Relaxed structures: CdPbAsP

Films of CdPbAsP with (010) faces were cut to different thicknesses. Each has the bulk's composition, and bare surfaces. Indices refer to the conventional cell of the ordered crystal (Cc). On the tetragonal axes of the simpler crystal in which As and P aren't told apart, (010) is of the type {110}. The in-plane lattice was held at the bulk's, and all atoms relaxed.

CdPbAsP (Cc), relaxed in PBEsol:
{"group": "Cc", "cell": {"a": 8.583, "b": 8.589, "c": 7.404, "beta": 125.07}, "sites": [["As", "4a", 0.4951, 0.1151, 0.7496], ["Cd", "4a", 0.3682, 0.1375, 0.9992], ["P", "4a", 0.0064, 0.1267, 0.7505], ["Pb", "4a", 0.3803, 0.3764, 0.5006]]}

The (010) surface of CdPbAsP (Cc), 4.3 Å film, relaxed in r2SCAN:
8
Lattice="7.4824 -0.0031 0 -2.4475 7.0391 0 0 0 15.3215" pbc="T T F"
P 2.27 0.926 6.255
As 4.889 4.579 6.439
Pb 2.649 3.253 7.165
Cd 0.226 0.035 7.439
Cd 3.968 0.034 7.882
Pb -1.092 3.255 8.156
As 1.148 4.581 8.883
P 6.011 0.924 9.066

The (010) surface of CdPbAsP (Cc), 4.3 Å film, relaxed in PBEsol:
8
Lattice="7.4454 -0.0113 0 -2.4431 6.9898 0 0 0 15.3215" pbc="T T F"
P 2.242 0.899 6.259
As 4.875 4.554 6.434
Pb 2.645 3.225 7.171
Cd 0.213 0.04 7.449
Cd 3.936 0.034 7.873
Pb -1.077 3.231 8.15
As 1.153 4.56 8.888
P 5.964 0.893 9.062

The (010) surface of CdPbAsP (Cc), 8.6 Å film, relaxed in r2SCAN:
16
Lattice="7.4824 -0.0031 0 -2.4475 7.0391 0 0 0 19.624" pbc="T T F"
P 2.463 0.879 6.237
As 5.033 4.383 6.379
Pb 2.661 3.262 7.045
Cd -2.163 6.964 7.082
Cd 3.654 0.152 8.403
P 6.11 0.892 8.741
Pb 6.149 3.537 8.701
As 1.198 4.553 8.891
As 2.422 1.033 10.733
Pb 7.373 0.018 10.923
P 4.886 4.411 10.883
Cd 2.43 3.672 11.221
Cd -0.939 3.445 12.542
Pb 1.437 6.781 12.579
As 6.256 0.863 13.245
P 1.24 4.399 13.387

The (010) surface of CdPbAsP (Cc), 8.6 Å film, relaxed in PBEsol:
16
Lattice="7.4454 -0.0113 0 -2.4431 6.9898 0 0 0 19.624" pbc="T T F"
P 2.443 0.868 6.252
As 5.009 4.348 6.401
Pb 2.645 3.242 7.093
Cd -2.148 6.907 7.116
Cd 3.631 0.156 8.394
P 6.069 0.858 8.733
Pb 6.115 3.495 8.719
As 1.19 4.539 8.934
As 2.411 1.044 10.69
Pb 7.337 0 10.905
P 4.847 4.353 10.891
Cd 2.409 3.651 11.23
Cd -0.927 3.412 12.508
Pb 1.424 6.737 12.531
As 6.23 0.853 13.223
P 1.222 4.363 13.372

The (010) surface of CdPbAsP (Cc), 12.9 Å film, relaxed in r2SCAN:
24
Lattice="7.4824 -0.0031 0 -2.4475 7.0391 0 0 0 23.9265" pbc="T T F"
P 2.488 0.835 6.22
As 5.086 4.366 6.394
Pb 2.713 3.222 6.993
Cd -2.144 6.955 7.098
Cd 3.671 0.145 8.404
Pb 6.197 3.535 8.728
P 6.124 0.891 8.759
As 1.242 4.543 8.804
As 2.441 0.924 10.725
Pb 7.364 0.01 10.936
P 4.936 4.407 10.892
Cd 2.503 3.579 11.001
Cd -1.238 3.581 12.925
Pb 3.623 0.012 12.99
P 1.195 4.409 13.034
As 6.182 0.922 13.201
As 4.983 4.542 15.122
P 2.383 0.892 15.168
Pb 2.456 3.536 15.199
Cd 7.412 0.144 15.523
Cd 1.597 6.953 16.828
Pb -1.029 3.223 16.933
As 1.345 4.368 17.533
P 6.23 0.834 17.706

The (010) surface of CdPbAsP (Cc), 12.9 Å film, relaxed in PBEsol:
24
Lattice="7.4454 -0.0113 0 -2.4431 6.9898 0 0 0 23.9265" pbc="T T F"
P 2.461 0.826 6.251
As 5.062 4.337 6.434
Pb 2.696 3.205 7.057
Cd -2.134 6.903 7.158
Cd 3.652 0.156 8.401
P 6.083 0.863 8.779
Pb 6.166 3.499 8.762
As 1.235 4.537 8.859
As 2.435 0.911 10.706
P 4.9 4.35 10.917
Pb 7.326 -0.006 10.951
Cd 2.493 3.538 11.009
Cd -1.23 3.543 12.918
Pb 3.603 -0.001 12.976
P 1.177 4.356 13.009
As 6.158 0.905 13.22
P 2.36 0.869 15.148
As 4.958 4.532 15.067
Pb 2.443 3.505 15.165
Cd 7.374 0.151 15.525
Cd 1.588 6.897 16.769
Pb -1.026 3.211 16.87
As 1.34 4.343 17.493
P 6.183 0.821 17.676
